Relaxed structures: ZnO

The outermost plane of Zn on both faces of a (100) film of ZnO was replaced by Mg, Cu or Cd. The film has 16 atoms in its cell. They relaxed, at the in-plane lattice that an earlier step gave it.

A (100) film of ZnO, about 11 Å thick, relaxed in PBEsol:
16
Lattice="5.5158 0 0 0 3.2398 0 0 0 22.0257" pbc="T T F"
O 1.73 0 6.582
Zn 3.542 0 6.915
Zn 0.956 1.62 7.177
O 4.481 1.62 7.279
O 1.015 1.62 9.272
Zn 4.578 1.62 9.342
Zn 1.773 0 9.981
O 3.767 0 10.013
O 1.748 0 12.013
Zn 3.743 0 12.045
Zn 0.938 1.62 12.684
O 4.501 1.62 12.754
O 1.035 1.62 14.747
Zn 4.56 1.62 14.849
Zn 1.974 0 15.11
O 3.786 0 15.443

A (100) film of ZnO, about 11 Å thick, relaxed in r2SCAN:
16
Lattice="5.5158 0 0 0 3.2398 0 0 0 22.0257" pbc="T T F"
O 1.73 0 6.587
Zn 3.547 0 6.892
Zn 0.95 1.62 7.173
O 4.476 1.62 7.276
O 1.015 1.62 9.273
Zn 4.579 1.62 9.337
Zn 1.773 0 9.985
O 3.768 0 10.008
O 1.748 0 12.017
Zn 3.743 0 12.041
Zn 0.937 1.62 12.688
O 4.501 1.62 12.753
O 1.04 1.62 14.749
Zn 4.566 1.62 14.852
Zn 1.969 0 15.134
O 3.786 0 15.439

A (100) film of ZnO, about 11 Å thick, with Mg for the outermost Zn, relaxed in PBEsol:
16
Lattice="5.5158 0 0 0 3.2398 0 0 0 21.8604" pbc="T T F"
O 1.707 0 6.525
Mg 3.552 0 6.842
Zn 0.931 1.62 7.102
O 4.466 1.62 7.21
O 1.006 1.62 9.223
Zn 4.577 1.62 9.257
Zn 1.752 0 9.927
O 3.744 0 9.896
Zn 3.764 0 11.933
O 1.772 0 11.964
Zn 0.939 1.62 12.604
O 4.51 1.62 12.637
O 1.05 1.62 14.65
Zn 4.585 1.62 14.758
Mg 1.964 0 15.019
O 3.809 0 15.335

A (100) film of ZnO, about 11 Å thick, with Mg for the outermost Zn, relaxed in r2SCAN:
16
Lattice="5.5158 0 0 0 3.2398 0 0 0 21.8604" pbc="T T F"
O 1.727 0 6.54
Mg 3.572 0 6.805
Zn 0.941 1.62 7.111
O 4.469 1.62 7.196
O 1 1.62 9.228
Zn 4.57 1.62 9.248
Zn 1.752 0 9.929
O 3.743 0 9.893
Zn 3.764 0 11.931
O 1.772 0 11.967
Zn 0.946 1.62 12.613
O 4.516 1.62 12.633
O 1.047 1.62 14.664
Zn 4.575 1.62 14.749
Mg 1.943 0 15.055
O 3.789 0 15.32

A (100) film of ZnO, about 11 Å thick, with Cu for the outermost Zn, relaxed in PBEsol:
16
Lattice="5.5158 0 0 0 3.2398 0 0 0 21.8604" pbc="T T F"
O 1.837 0 6.586
Cu 3.651 0 6.857
Zn 1.027 1.62 7.123
O 4.547 1.62 7.149
O 0.997 1.62 9.191
Zn 4.552 1.62 9.232
Zn 1.773 0 9.892
O 3.768 0 9.94
O 1.748 0 11.921
Zn 3.743 0 11.968
Zn 0.964 1.62 12.628
O 4.519 1.62 12.669
O 0.968 1.62 14.712
Zn 4.488 1.62 14.737
Cu 1.865 0 15.004
O 3.679 0 15.274

A (100) film of ZnO, about 11 Å thick, with Cu for the outermost Zn, relaxed in r2SCAN:
16
Lattice="5.5158 0 0 0 3.2398 0 0 0 21.8604" pbc="T T F"
O 1.82 0 6.589
Cu 3.641 0 6.828
Zn 1.01 1.62 7.117
O 4.535 1.62 7.148
O 0.994 1.62 9.193
Zn 4.55 1.62 9.23
Zn 1.769 0 9.897
O 3.766 0 9.934
O 1.75 0 11.927
Zn 3.747 0 11.964
Zn 0.966 1.62 12.63
O 4.522 1.62 12.668
O 0.981 1.62 14.712
Zn 4.506 1.62 14.743
Cu 1.874 0 15.032
O 3.696 0 15.272

A (100) film of ZnO, about 11 Å thick, with Cd for the outermost Zn, relaxed in PBEsol:
16
Lattice="5.5158 0 0 0 3.2398 0 0 0 21.8604" pbc="T T F"
O 1.282 0 6.105
Cd 3.257 0 6.635
Zn 0.741 1.62 6.947
O 4.368 1.62 7.372
O 1.126 1.62 9.027
Zn 4.672 1.62 9.345
Zn 1.87 0 9.803
O 3.869 0 10.057
O 1.646 0 11.804
Zn 3.645 0 12.057
Zn 0.844 1.62 12.515
O 4.39 1.62 12.833
O 1.148 1.62 14.488
Zn 4.775 1.62 14.913
Cd 2.259 0 15.225
O 4.234 0 15.756

A (100) film of ZnO, about 11 Å thick, with Cd for the outermost Zn, relaxed in r2SCAN:
16
Lattice="5.5158 0 0 0 3.2398 0 0 0 21.8604" pbc="T T F"
O 1.302 0 6.117
Cd 3.312 0 6.534
Zn 0.769 1.62 6.969
O 4.38 1.62 7.345
O 1.119 1.62 9.037
Zn 4.655 1.62 9.321
Zn 1.862 0 9.815
O 3.863 0 10.043
O 1.652 0 11.818
Zn 3.654 0 12.046
Zn 0.86 1.62 12.54
O 4.397 1.62 12.823
O 1.136 1.62 14.515
Zn 4.747 1.62 14.891
Cd 2.203 0 15.326
O 4.214 0 15.743
